Relaxed structures: Sr2SiN2Cl2

In Sr2SiN2Cl2, every Sr atom was replaced by Ba or Pb. Each began in the structure of Sr2SiN2Cl2, and the atoms and the lattice relaxed within its symmetry.

Ba2SiN2Cl2 (C2/m), held on the lattice of Sr2SiN2Cl2, relaxed in PBE:
{"group": "C2/m", "cell": {"a": 10.856, "b": 4.245, "c": 7.204, "beta": 101.65}, "sites": [["Ba", "4i", 0.1831, 0.5, 0.2544], ["Cl", "4i", 0.1132, 0.5, 0.8222], ["N", "4i", 0.1317, 0, 0.4334], ["Si", "2c", 0, 0, 0.5]]}
